Relaxed structures from a DFT study of B on O's site in SiO2 (P3221)

They can include metastable forms and reference structures, such as a clean host or a free molecule. Learned potentials proposed many of the starting structures, and made any amorphous part.

A periodic cell (1 B, 107 O and 54 Si atoms, charge -3), relaxed in r2SCAN:
162
Lattice="7.3794 -4.2605 -10.8317 0 8.521 -10.8317 7.3794 4.2605 10.8317" pbc="T T T"
O 8.786 5.534 -17.439
O 5.774 3.645 -16.985
Si 6.224 2.293 -16.275
O 7.678 2.487 -15.596
O 7.651 6.13 -15.129
Si 11.146 6.253 -14.489
Si 6.159 6.35 -14.512
Si 8.666 2.006 -14.417
O 5.703 4.935 -13.858
O 10.634 4.86 -13.833
O 8.17 0.627 -13.748
O 8.738 3.142 -13.268
O 11.199 7.345 -13.299
O 6.3 7.378 -13.247
Si 4.779 4.314 -12.698
Si 7.226 -0.012 -12.589
Si 9.703 4.28 -12.65
O 6.305 1.146 -11.958
O 8.808 5.443 -11.985
O 3.855 5.369 -11.914
O 5.787 3.688 -11.573
O 8.153 -0.671 -11.453
O 10.64 3.642 -11.498
O 3.252 7.906 -11.507
O 8.16 7.939 -11.463
O 13.018 7.89 -11.488
Si 8.648 -2.071 -10.792
Si 6.232 2.322 -10.848
Si 11.133 2.263 -10.826
Si 3.756 6.542 -10.828
Si 13.538 6.543 -10.783
Si 8.692 6.56 -10.823
O 7.683 2.532 -10.175
O 5.208 6.79 -10.163
O 10.129 6.823 -10.146
O 10.134 1.803 -9.656
O 5.175 1.901 -9.708
O 7.673 6.037 -9.678
O 7.693 -2.618 -9.64
O 12.558 6.04 -9.598
O 2.741 6.093 -9.649
Si 6.166 -2.384 -8.989
Si 8.659 1.977 -8.999
Si 3.739 2.108 -9.022
Si 1.283 6.321 -9.005
Si 6.225 6.301 -9.015
Si 11.099 6.281 -8.963
O 12.962 8.845 -8.664
O 8.188 0.59 -8.395
O 10.539 4.865 -8.421
O 3.284 9.138 -8.355
O 8.207 9.162 -8.392
O 5.722 4.932 -8.324
O 6.306 7.445 -7.884
O 8.722 3.11 -7.839
O 3.858 3.173 -7.805
O 1.354 7.44 -7.841
O 11.131 7.295 -7.718
B 5.931 -1.244 -7.569
Si 12.152 8.514 -7.297
Si 7.177 0.034 -7.178
Si 4.763 4.337 -7.163
Si 9.646 4.261 -7.218
Si 2.28 8.602 -7.2
Si 7.261 8.569 -7.225
O 11.244 1.156 -6.565
O 6.538 1.458 -6.577
O 13.668 5.378 -6.554
O 3.794 5.504 -6.601
O 6.329 9.713 -6.589
O 11.284 9.692 -6.649
O 8.714 5.392 -6.542
Si 4.62 -1.606 -6.295
O 3.299 -0.573 -6.146
O 0.787 3.63 -6.053
O 10.63 3.663 -6.081
O 8.15 7.897 -6.067
O 8.323 -0.362 -5.985
O 3.177 7.966 -6.002
O 5.643 3.807 -5.918
Si 8.646 -1.844 -5.458
Si 1.299 2.243 -5.4
Si 11.135 2.285 -5.416
Si 8.657 6.535 -5.391
Si 3.724 6.581 -5.397
Si 6.264 2.413 -5.35
O 10.137 -1.753 -4.786
O 2.754 2.512 -4.762
O 12.592 2.529 -4.768
O 5.183 6.804 -4.751
O 5.16 -1.55 -4.728
O 10.105 6.728 -4.74
O 7.648 2.737 -4.576
O 5.229 1.788 -4.261
O 10.114 1.824 -4.256
O 12.592 6.072 -4.28
O 5.239 10.293 -4.274
O 2.748 6.03 -4.23
O 7.63 6.07 -4.225
O 10.234 9.984 -3.949
Si 3.763 1.969 -3.615
Si 13.584 2.017 -3.595
Si 6.17 6.276 -3.582
Si 11.148 6.287 -3.602
Si 8.804 10.41 -3.596
Si 8.688 2.071 -3.542
O 3.207 0.607 -2.988
O 13.031 0.646 -2.961
O 8.149 0.67 -2.955
O 5.654 4.868 -2.982
O 10.673 4.878 -2.961
O 7.89 9.154 -3.007
O 13.649 3.154 -2.455
O 3.827 3.085 -2.432
O 6.176 7.325 -2.354
O 11.239 7.365 -2.414
O 8.677 11.595 -2.42
O 8.835 3.119 -2.319
Si 2.266 -0.054 -1.844
Si 7.216 0.015 -1.809
Si 12.089 -0.005 -1.814
Si 4.742 4.245 -1.801
Si 7.1 8.536 -1.786
Si 9.79 4.283 -1.746
O 1.375 1.12 -1.174
O 11.067 1.106 -1.239
O 6.274 1.16 -1.166
O 3.807 5.385 -1.146
O 8.87 5.449 -1.115
O 6.162 9.628 -1.061
O 8.098 7.932 -0.656
O 5.704 3.658 -0.638
O 10.753 3.662 -0.617
Si 11.212 2.212 -0.042
Si 6.232 2.271 0.003
Si 8.701 6.601 0.007
O 12.736 2.225 0.396
O 2.755 2.469 0.648
O 7.701 2.489 0.619
O 5.218 6.742 0.644
O 10.118 6.965 0.677
O 7.634 11.026 0.665
O 10.178 1.794 1.137
O 7.691 6.039 1.143
O 5.233 1.779 1.171
Si 3.766 2.006 1.814
Si 8.729 2.026 1.789
Si 6.239 6.262 1.8
O 10.48 5.015 2.365
O 5.732 4.887 2.466
O 8.182 9.184 2.485
O 8.739 3.17 2.916
O 6.31 7.397 2.947
O 3.866 3.132 2.97
Si 4.799 4.263 3.638
Si 9.701 4.286 3.59
Si 7.241 8.528 3.621
O 8.718 5.384 4.281
O 5.74 3.664 4.803
Si 6.313 2.284 5.45
O 7.767 2.49 6.063
O 7.666 6.041 6.605

A periodic cell (108 O and 54 Si atoms), relaxed in r2SCAN:
162
Lattice="7.3794 -4.2605 -10.8317 0 8.521 -10.8317 7.3794 4.2605 10.8317" pbc="T T T"
O 8.75 5.411 -17.417
O 5.697 3.65 -16.883
Si 6.227 2.266 -16.248
O 7.69 2.499 -15.612
O 7.69 6.021 -15.079
Si 8.688 1.995 -14.443
Si 6.227 6.256 -14.442
Si 11.147 6.256 -14.443
O 8.16 0.611 -13.805
O 5.7 4.872 -13.805
O 10.62 4.872 -13.805
O 8.749 3.111 -13.275
O 6.289 7.372 -13.274
O 11.209 7.372 -13.275
Si 7.223 0 -12.637
Si 4.764 4.261 -12.637
Si 9.684 4.261 -12.637
O 6.29 1.151 -12.002
O 3.829 5.411 -12.001
O 8.75 5.411 -12.001
O 8.157 -0.612 -11.468
O 5.697 3.649 -11.467
O 10.617 3.65 -11.467
O 3.237 7.91 -11.467
O 8.158 7.91 -11.467
O 13.077 7.91 -11.468
Si 6.227 2.265 -10.832
Si 3.767 6.526 -10.832
Si 8.687 6.526 -10.832
O 7.691 2.499 -10.196
O 5.23 6.76 -10.195
O 10.15 6.76 -10.195
O 7.69 -2.501 -9.663
O 5.231 1.76 -9.663
O 10.15 1.76 -9.663
O 2.771 6.021 -9.663
O 7.69 6.02 -9.663
O 12.61 6.021 -9.663
Si 6.228 -2.266 -9.026
Si 3.768 1.995 -9.027
Si 8.688 1.994 -9.027
Si 1.308 6.256 -9.026
Si 6.227 6.256 -9.027
Si 11.147 6.255 -9.026
O 8.159 0.611 -8.389
O 5.7 4.871 -8.39
O 10.619 4.871 -8.389
O 3.24 9.132 -8.389
O 8.16 9.132 -8.389
O 13.079 9.132 -8.389
O 6.289 -1.15 -7.858
O 3.829 3.112 -7.859
O 8.749 3.111 -7.859
O 1.37 7.371 -7.858
O 6.289 7.371 -7.858
O 11.209 7.371 -7.858
Si 7.223 0 -7.221
Si 4.764 4.261 -7.221
Si 9.683 4.261 -7.222
Si 2.304 8.521 -7.221
Si 7.223 8.521 -7.221
Si 12.143 8.521 -7.221
O 6.29 1.151 -6.585
O 11.209 1.151 -6.585
O 3.83 5.412 -6.586
O 8.749 5.411 -6.586
O 13.669 5.412 -6.586
O 6.29 9.672 -6.586
O 11.209 9.672 -6.585
O 3.238 -0.611 -6.052
O 8.157 -0.611 -6.051
O 0.778 3.649 -6.051
O 5.698 3.649 -6.052
O 10.616 3.649 -6.052
O 3.238 7.91 -6.051
O 8.157 7.909 -6.052
Si 3.768 -1.995 -5.416
Si 8.687 -1.995 -5.416
Si 1.308 2.265 -5.416
Si 6.228 2.266 -5.416
Si 11.147 2.266 -5.416
Si 3.768 6.526 -5.416
Si 8.687 6.525 -5.416
O 5.23 -1.761 -4.779
O 10.15 -1.761 -4.78
O 2.771 2.499 -4.779
O 7.69 2.499 -4.778
O 12.61 2.499 -4.78
O 5.231 6.759 -4.779
O 10.149 6.759 -4.779
O 5.231 1.761 -4.247
O 10.15 1.76 -4.247
O 2.771 6.02 -4.247
O 7.69 6.02 -4.247
O 12.61 6.021 -4.248
O 5.231 10.281 -4.247
O 10.15 10.281 -4.247
Si 3.768 1.995 -3.61
Si 8.688 1.995 -3.61
Si 13.607 1.995 -3.611
Si 6.228 6.255 -3.61
Si 11.147 6.256 -3.611
Si 8.687 10.515 -3.611
O 3.24 0.611 -2.974
O 8.161 0.611 -2.973
O 13.079 0.611 -2.974
O 5.7 4.871 -2.973
O 10.62 4.871 -2.973
O 8.159 9.132 -2.973
O 3.829 3.111 -2.442
O 8.749 3.111 -2.442
O 13.669 3.111 -2.442
O 6.289 7.371 -2.442
O 11.209 7.372 -2.443
O 8.749 11.632 -2.443
Si 2.303 0 -1.806
Si 7.224 0 -1.805
Si 12.143 0 -1.806
Si 4.763 4.261 -1.805
Si 9.684 4.261 -1.805
Si 7.223 8.521 -1.805
O 1.369 1.15 -1.17
O 6.29 1.151 -1.17
O 11.21 1.151 -1.17
O 3.83 5.411 -1.169
O 8.75 5.411 -1.169
O 6.29 9.672 -1.169
O 5.697 3.65 -0.635
O 10.617 3.649 -0.635
O 8.157 7.91 -0.635
Si 1.307 2.264 0
Si 6.227 2.265 0
Si 11.147 2.265 0
Si 3.768 6.526 0
Si 8.687 6.526 0
Si 6.228 10.787 0
O 2.77 2.499 0.637
O 7.69 2.499 0.636
O 12.61 2.499 0.637
O 5.23 6.76 0.637
O 10.15 6.76 0.636
O 7.69 11.02 0.637
O 5.23 1.76 1.168
O 10.15 1.76 1.168
O 7.69 6.021 1.169
Si 3.768 1.995 1.805
Si 8.687 1.995 1.805
Si 6.227 6.256 1.805
O 5.7 4.872 2.443
O 10.62 4.872 2.442
O 8.161 9.132 2.443
O 3.829 3.112 2.973
O 8.749 3.111 2.973
O 6.289 7.372 2.973
Si 4.764 4.261 3.611
Si 9.684 4.261 3.61
Si 7.224 8.521 3.611
O 8.75 5.411 4.246
O 5.697 3.649 4.781
Si 6.227 2.265 5.416
O 7.691 2.499 6.052
O 7.69 6.02 6.584

A periodic cell (1 B, 107 O and 54 Si atoms, charge -1, atomic moments summing to 0.9 μB), relaxed in r2SCAN:
162
Lattice="7.3794 -4.2605 -10.8317 0 8.521 -10.8317 7.3794 4.2605 10.8317" pbc="T T T"
O 8.756 5.527 -17.439
O 5.698 3.652 -16.9
Si 6.217 2.282 -16.238
O 7.667 2.508 -15.57
O 7.677 6.072 -15.109
Si 11.141 6.212 -14.459
Si 8.663 1.983 -14.409
Si 6.224 6.267 -14.443
O 8.14 0.6 -13.766
O 10.606 4.827 -13.827
O 5.738 4.876 -13.78
O 11.216 7.302 -13.272
O 6.29 7.382 -13.271
O 8.743 3.09 -13.233
Si 7.199 -0.026 -12.6
Si 4.795 4.264 -12.619
Si 9.685 4.251 -12.63
O 6.275 1.131 -11.961
O 3.85 5.401 -11.972
O 8.76 5.414 -12.003
O 5.735 3.643 -11.462
O 10.637 3.664 -11.464
O 3.263 7.914 -11.49
O 8.156 7.913 -11.474
O 13.037 7.907 -11.481
O 8.116 -0.669 -11.44
Si 8.642 -2.065 -10.813
Si 6.243 2.259 -10.802
Si 11.156 2.281 -10.817
Si 3.768 6.537 -10.825
Si 8.689 6.531 -10.836
Si 13.585 6.552 -10.809
O 7.713 2.473 -10.182
O 5.228 6.77 -10.183
O 10.144 6.765 -10.185
O 7.678 -2.678 -9.689
O 7.686 6.024 -9.672
O 12.59 6.013 -9.654
O 2.751 6.073 -9.658
O 5.23 1.818 -9.628
O 10.175 1.794 -9.637
Si 6.164 -2.436 -9.06
Si 8.7 1.977 -8.993
Si 3.786 2.052 -8.965
Si 11.128 6.234 -9.012
Si 1.296 6.314 -9.002
Si 6.233 6.272 -9.021
O 12.997 8.851 -8.575
O 10.601 4.83 -8.422
O 5.705 4.903 -8.357
O 3.263 9.143 -8.358
O 8.181 9.152 -8.398
O 8.242 0.6 -8.338
O 8.731 3.129 -7.853
O 6.307 7.399 -7.868
O 3.862 3.152 -7.779
O 11.14 7.274 -7.775
O 1.361 7.426 -7.83
B 5.985 -1.193 -7.677
Si 12.131 8.459 -7.272
Si 4.761 4.342 -7.168
Si 9.672 4.266 -7.226
Si 7.244 8.545 -7.233
Si 2.279 8.594 -7.195
Si 7.221 0.093 -7.134
O 11.2 1.163 -6.572
O 6.523 1.476 -6.582
O 8.754 5.43 -6.585
O 13.67 5.416 -6.562
O 3.8 5.516 -6.612
O 11.206 9.621 -6.627
O 6.3 9.69 -6.606
O 10.615 3.67 -6.054
O 8.169 7.93 -6.06
O 3.187 -0.645 -6.038
O 0.774 3.646 -6.046
O 3.178 7.979 -5.992
O 8.26 -0.422 -5.936
O 5.664 3.84 -5.925
Si 3.766 -2.038 -5.464
Si 8.679 -1.883 -5.424
Si 1.287 2.258 -5.403
Si 11.122 2.283 -5.41
Si 6.273 2.45 -5.354
Si 8.682 6.543 -5.416
Si 3.723 6.583 -5.397
O 10.157 -1.765 -4.773
O 2.744 2.505 -4.764
O 12.585 2.508 -4.772
O 5.169 -1.779 -4.726
O 5.183 6.81 -4.747
O 10.128 6.77 -4.747
O 7.667 2.733 -4.593
O 5.234 1.812 -4.282
O 7.656 6.062 -4.263
O 5.225 10.238 -4.266
O 10.126 10.211 -4.312
O 10.114 1.803 -4.245
O 2.738 6.018 -4.243
O 12.594 6.035 -4.244
Si 3.779 2.015 -3.623
Si 13.576 1.994 -3.603
Si 6.204 6.293 -3.605
Si 11.141 6.272 -3.593
Si 8.698 10.5 -3.636
Si 8.686 2.058 -3.542
O 3.285 0.62 -2.987
O 13.038 0.607 -2.98
O 8.138 0.656 -2.965
O 5.694 4.906 -2.96
O 10.627 4.886 -2.95
O 8.157 9.136 -2.964
O 3.834 3.132 -2.452
O 8.802 11.624 -2.479
O 13.637 3.114 -2.445
O 6.286 7.393 -2.423
O 11.224 7.387 -2.426
O 8.811 3.1 -2.315
Si 2.336 0.003 -1.834
Si 7.218 0.013 -1.806
Si 12.096 -0.022 -1.822
Si 4.759 4.279 -1.802
Si 7.229 8.537 -1.785
Si 9.751 4.271 -1.74
O 11.066 1.09 -1.262
O 1.39 1.144 -1.213
O 6.273 1.149 -1.158
O 3.825 5.422 -1.154
O 8.828 5.422 -1.094
O 6.307 9.687 -1.139
O 10.724 3.649 -0.615
O 5.697 3.659 -0.64
O 8.17 7.917 -0.625
Si 11.164 2.189 -0.066
Si 6.216 2.273 0.001
Si 8.718 6.559 0.048
O 12.681 2.212 0.412
O 2.733 2.471 0.642
O 7.681 2.502 0.629
O 5.251 6.766 0.631
O 10.158 6.843 0.712
O 7.665 11.056 0.664
O 10.155 1.756 1.127
O 5.213 1.78 1.165
O 7.705 6.043 1.197
Si 3.748 2.008 1.806
Si 8.706 2.008 1.778
Si 6.235 6.275 1.817
O 5.706 4.899 2.468
O 10.611 4.936 2.484
O 8.17 9.18 2.473
O 8.761 3.138 2.93
O 3.828 3.139 2.958
O 6.292 7.406 2.969
Si 4.753 4.277 3.619
Si 9.68 4.268 3.617
Si 7.23 8.543 3.623
O 8.726 5.399 4.267
O 5.676 3.649 4.79
Si 6.217 2.263 5.413
O 7.672 2.5 6.058
O 7.659 6.018 6.59

A periodic cell (1 B, 107 O and 54 Si atoms, charge +1), relaxed in r2SCAN:
162
Lattice="7.3794 -4.2605 -10.8317 0 8.521 -10.8317 7.3794 4.2605 10.8317" pbc="T T T"
O 8.676 5.355 -17.504
O 5.78 3.7 -17.064
Si 6.27 2.343 -16.349
Si 3.727 6.432 -16.018
O 7.694 2.641 -15.655
O 5.147 6.574 -15.312
O 7.636 5.932 -15.125
Si 10.998 6.217 -14.699
Si 8.679 2.051 -14.521
Si 6.292 6.13 -14.273
O 8.116 0.63 -14.012
O 10.476 4.842 -14.023
O 5.919 4.728 -13.546
O 11.232 7.261 -13.501
O 8.746 3.054 -13.251
O 6.412 7.29 -13.158
Si 7.334 -0.101 -12.818
Si 9.7 4.255 -12.729
Si 4.832 4.124 -12.515
O 6.355 0.966 -12.061
O 8.792 5.403 -12.044
O 3.923 5.302 -11.922
O 8.366 -0.621 -11.703
O 13.086 7.77 -11.694
O 10.72 3.696 -11.6
O 3.328 7.832 -11.512
O 8.337 7.948 -11.501
O 5.568 3.36 -11.261
Si 6.374 2.032 -10.874
Si 8.814 6.536 -10.888
Si 8.731 -1.891 -10.778
Si 3.855 6.481 -10.818
O 10.301 6.713 -10.307
O 7.793 2.37 -10.25
O 5.316 6.716 -10.182
O 10.282 1.886 -9.675
O 2.837 6 -9.661
O 7.822 6.09 -9.69
O 7.658 -1.963 -9.558
O 5.465 1.34 -9.584
O 12.773 6.149 -9.618
Si 6.053 -1.879 -9.27
Si 1.35 6.269 -9.1
Si 11.296 6.45 -9.067
Si 8.839 2.133 -9.021
Si 6.377 6.344 -9.024
Si 4.028 1.947 -8.918
B 5.586 -0.017 -8.596
O 3.226 9.149 -8.448
O 5.938 4.993 -8.254
O 8.441 9.198 -8.335
O 8.335 0.868 -8.163
O 10.819 5.179 -8.211
O 11.346 7.778 -8.155
O 5.713 -2.962 -8.108
O 3.989 0.46 -8.12
O 8.845 3.436 -8.083
O 6.426 7.551 -7.957
O 4.202 3.138 -7.895
O 1.406 7.338 -7.895
Si 7.088 0.332 -7.25
Si 2.305 8.524 -7.273
Si 7.364 8.656 -7.255
Si 9.757 4.462 -7.241
Si 12.207 8.778 -7.243
Si 4.935 4.4 -7.148
O 6.466 9.892 -6.758
O 11.182 1.207 -6.677
O 13.774 5.425 -6.611
O 3.875 5.502 -6.65
O 8.768 5.556 -6.594
O 6.43 1.499 -6.371
O 11.135 9.632 -6.391
O 7.705 -0.797 -6.257
O 0.926 3.659 -6.21
O 10.575 3.698 -6.078
O 3.271 7.97 -6.098
O 8.127 8.019 -5.983
O 3.355 -0.647 -5.835
O 5.693 3.883 -5.826
Si 8.489 -2.027 -5.552
Si 1.433 2.286 -5.55
Si 11.113 2.3 -5.487
Si 3.789 6.593 -5.441
Si 8.668 6.623 -5.387
Si 6.236 2.518 -5.155
O 9.948 -1.672 -4.933
O 12.58 2.508 -4.851
O 2.759 2.58 -4.689
O 5.222 6.809 -4.726
O 10.129 6.861 -4.748
O 5.025 10.189 -4.598
O 7.669 2.778 -4.492
O 12.608 6.121 -4.375
O 10.102 1.763 -4.348
O 7.682 6.042 -4.252
O 2.758 6.067 -4.32
O 5.195 1.859 -4.107
O 10.008 10.273 -4.116
Si 13.657 1.896 -3.816
Si 11.173 6.28 -3.668
Si 6.225 6.23 -3.591
Si 3.707 2.044 -3.494
Si 8.731 2.015 -3.546
Si 8.554 10.521 -3.486
O 13.136 0.516 -3.166
O 10.655 4.865 -3.081
O 8.144 0.6 -3.043
O 5.687 4.818 -3.017
O 3.094 0.68 -2.89
O 8.115 9.096 -2.887
O 13.85 2.962 -2.611
O 11.279 7.305 -2.42
O 8.946 2.991 -2.281
O 3.792 3.126 -2.303
O 6.358 7.236 -2.328
O 8.655 11.644 -2.326
Si 12.166 -0.124 -2.036
Si 7.32 -0.01 -1.79
Si 9.88 4.214 -1.823
Si 4.809 4.257 -1.773
Si 2.256 -0.022 -1.689
Si 7.296 8.384 -1.695
O 11.114 0.991 -1.497
O 3.922 5.442 -1.151
O 6.406 1.135 -1.118
O 8.964 5.301 -1.074
O 6.359 9.487 -1.008
O 1.349 1.044 -0.878
O 10.952 3.596 -0.777
O 5.804 3.651 -0.651
O 8.366 7.79 -0.615
Si 11.222 2.067 -0.31
Si 3.878 6.614 -0.053
Si 6.315 10.779 -0.051
Si 6.301 2.273 0.026
Si 8.811 6.405 0.079
O 12.752 1.956 0.165
O 7.794 11.098 0.534
O 5.343 6.855 0.583
O 7.735 2.536 0.727
O 2.819 2.598 0.67
O 10.242 1.721 0.923
O 10.267 6.479 0.851
O 5.257 1.773 1.152
O 7.746 5.967 1.197
Si 8.882 2.018 1.729
Si 3.807 2.019 1.809
Si 6.267 6.275 1.776
O 8.147 9.137 2.3
O 5.676 4.901 2.373
O 9.193 3.196 2.815
O 3.885 3.092 3.013
O 6.337 7.366 2.966
Si 7.285 8.543 3.53
Si 4.769 4.312 3.577
Si 10.05 4.208 3.69
O 9.216 5.528 4.053
O 5.731 3.778 4.769
Si 6.186 2.333 5.339
O 7.53 2.51 6.209
O 7.676 5.901 6.234

A periodic cell (1 B, 107 O and 54 Si atoms, charge +3), relaxed in r2SCAN:
162
Lattice="7.3794 -4.2605 -10.8317 0 8.521 -10.8317 7.3794 4.2605 10.8317" pbc="T T T"
O 8.762 5.434 -17.415
O 5.798 3.521 -16.931
Si 3.95 6.266 -16.338
Si 6.293 2.163 -16.198
O 7.748 2.405 -15.57
O 5.286 6.619 -15.588
O 7.713 5.96 -15.03
Si 11.046 6.236 -14.456
Si 8.729 1.955 -14.366
Si 6.285 6.213 -14.358
O 10.49 4.889 -13.779
O 8.248 0.543 -13.735
O 5.713 4.851 -13.746
O 6.289 7.405 -13.278
O 8.674 3.08 -13.208
O 11.364 7.263 -13.209
Si 7.224 -0.016 -12.618
Si 4.726 4.271 -12.611
Si 9.58 4.26 -12.59
O 6.328 1.187 -12.015
O 3.786 5.437 -12.014
O 8.634 5.43 -12.003
O 3.242 7.952 -11.473
O 8.145 7.959 -11.467
O 8.016 -0.704 -11.385
O 5.642 3.68 -11.422
O 10.482 3.661 -11.382
O 13.078 8.1 -11.206
Si 6.273 2.316 -10.87
Si 8.627 6.549 -10.84
Si 3.734 6.551 -10.836
Si 11.005 2.267 -10.745
O 7.685 2.573 -10.161
O 10.106 6.736 -10.206
O 5.191 6.765 -10.194
O 7.65 -2.991 -10.035
O 12.5 5.873 -9.791
O 5.268 1.804 -9.689
O 2.707 6.046 -9.692
O 10.019 1.647 -9.607
O 7.657 6.065 -9.649
Si 11.05 6.081 -9.075
Si 8.565 1.922 -8.965
Si 3.918 2.153 -8.954
Si 6.195 6.295 -9.023
Si 1.304 6.25 -8.937
O 13.131 8.715 -8.568
O 10.489 4.704 -8.472
O 7.801 0.571 -8.416
O 5.68 4.911 -8.368
O 3.239 9.051 -8.355
O 8.216 9.13 -8.303
O 3.773 0.586 -8.119
O 6.258 7.405 -7.857
O 11.218 7.117 -7.835
O 8.689 2.956 -7.724
O 3.959 3.132 -7.699
O 1.396 7.31 -7.729
B 4.79 -0.162 -7.36
Si 12.229 8.238 -7.304
Si 9.645 4.154 -7.192
Si 7.225 8.493 -7.181
Si 6.89 0.15 -7.144
Si 4.815 4.402 -7.111
Si 2.317 8.506 -7.145
O 11.382 9.5 -6.723
O 11.113 1.091 -6.561
O 8.75 5.335 -6.554
O 6.309 9.67 -6.589
O 3.821 -0.772 -6.456
O 13.719 5.274 -6.495
O 3.811 5.514 -6.54
O 6.333 1.482 -6.429
O 7.761 -0.763 -6.135
O 0.906 3.525 -6.139
O 10.664 3.612 -6.057
O 8.153 7.846 -6.032
O 5.774 3.937 -5.897
O 3.232 7.979 -5.924
Si 8.596 -1.985 -5.424
Si 11.15 2.219 -5.405
Si 8.693 6.462 -5.393
Si 1.43 2.267 -5.317
Si 3.788 6.593 -5.319
Si 6.34 2.587 -5.237
O 12.642 2.36 -4.8
O 10.168 6.72 -4.781
O 10.024 -1.623 -4.717
O 2.862 2.574 -4.674
O 5.267 6.819 -4.72
O 7.814 2.756 -4.64
O 10.036 10.418 -4.615
O 5.074 10.188 -4.332
O 10.186 1.774 -4.182
O 7.71 5.994 -4.196
O 12.639 6.017 -4.2
O 5.363 1.998 -4.107
O 2.834 6.042 -4.136
Si 8.691 10.547 -3.69
Si 13.654 1.981 -3.612
Si 11.163 6.247 -3.598
Si 6.261 6.304 -3.553
Si 3.877 2.086 -3.507
Si 8.751 2.059 -3.512
O 3.469 0.591 -3.045
O 8.123 0.667 -2.993
O 8.352 9.147 -2.963
O 13.212 0.599 -2.853
O 10.664 4.861 -2.937
O 5.686 4.958 -2.872
O 8.912 11.667 -2.565
O 13.652 3.142 -2.491
O 11.187 7.382 -2.437
O 6.398 7.458 -2.416
O 3.834 3.139 -2.297
O 8.859 3.071 -2.254
Si 2.457 0.029 -1.914
Si 12.129 0.017 -1.837
Si 7.206 0.056 -1.804
Si 7.374 8.575 -1.802
Si 4.75 4.335 -1.709
Si 9.771 4.288 -1.731
O 1.539 1.264 -1.436
O 11.08 1.108 -1.31
O 6.28 1.213 -1.167
O 6.477 9.836 -1.239
O 8.864 5.449 -1.09
O 3.764 5.451 -1.108
O 10.742 3.678 -0.559
O 8.234 7.952 -0.567
O 5.696 3.725 -0.545
Si 1.302 2.16 -0.116
Si 11.081 2.183 -0.097
Si 6.166 2.296 0.032
Si 8.645 6.526 0.086
Si 6.236 10.721 0.067
O 12.592 2.099 0.504
O 2.628 2.428 0.729
O 7.616 2.507 0.729
O 5.072 6.798 0.748
O 7.593 11.088 0.817
Si 13.512 0.833 0.862
O 10.029 6.622 0.96
O 5.14 1.745 1.145
O 10.1 1.682 1.072
O 7.55 5.987 1.128
Si 3.699 1.937 1.837
Si 8.674 1.93 1.771
Si 6.114 6.223 1.83
O 8.147 9.09 2.436
O 5.622 4.827 2.462
O 8.952 3.128 2.888
O 3.759 3.051 3.006
O 6.293 7.3 3.02
Si 4.679 4.216 3.627
Si 9.808 4.202 3.617
Si 7.259 8.432 3.621
O 9.061 5.282 4.442
O 5.629 3.628 4.798
Si 6.124 2.23 5.418
O 7.544 2.503 6.135
O 7.746 5.999 6.594
